Co4Pt4Ni5Rh (Pm)

This crystal was derived from Co2Pt2Cu3 (R3m; itself made from Cu by substitution) by replacing Cu by Ni, then replacing 16.7% of the Ni by Rh in an ordered pattern.

PBEsol: plane-wave DFT (VASP), gave the structure
SevenNet-l3i5: machine-learned potential, relaxed for itself
r2SCAN: meta-GGA DFT (VASP), at the PBEsol geometry

Computing times, on virtual CPUs of a shared Intel Xeon server
Method | k-points | One run
PBEsol (VASP) | 12×7×2 | 4 min on 12 CPUs
r2SCAN (VASP) | 12×7×2 | 11 min on 16 CPUs
SevenNet-l3i5 | n/a | 1 s on 1 CPU
One run is the wall time to compute the 14-atom cell from scratch, at fixed geometry with those k-points, plus any analysis of its bands, orbitals and charges, which differs between methods.

The spins were started parallel, and another order may lie lower.

The crystal is monoclinic, Pm (No. 6), with a = 4.526 Å, b = 2.612 Å, c = 14.611 Å, β = 96.0°. Its sites are Co 1a (0.865, 0, 0.5835), 1b (0.359, 1/2, 0.5832), 1a (0.296, 0, 0.8508), 1b (0.771, 1/2, 0.8491); Rh 1a (0.995, 0, 0.9840); Ni 1b (0.495, 1/2, 0.9862), 1b (0.928, 1/2, 0.2881), 1a (0.431, 0, 0.2887), 1b (0.072, 1/2, 0.7171), 1a (0.572, 0, 0.7144); Pt 1a (0.711, 0, 0.1405), 1b (0.214, 1/2, 0.1421), 1a (0.145, 0, 0.4358), 1b (0.646, 1/2, 0.4366).

Property | PBEsol | SevenNet-l3i5 | r2SCAN
Formation energy (eV/atom) | 0.040 | 0.058 | n/a
Spin moment per atom (μB) | 0.84 | n/a | 0.96
Volume per atom (Å³) | 12.27 | 12.78 | n/a
Bulk modulus (GPa) | n/a | 212 | n/a

It has no band gap in PBEsol, and the states at the Fermi level are mainly Ni d and Co d.

At 0 K, SevenNet-l3i5 finds no imaginary vibration at the zone centre. In PBEsol it is unstable against its elements.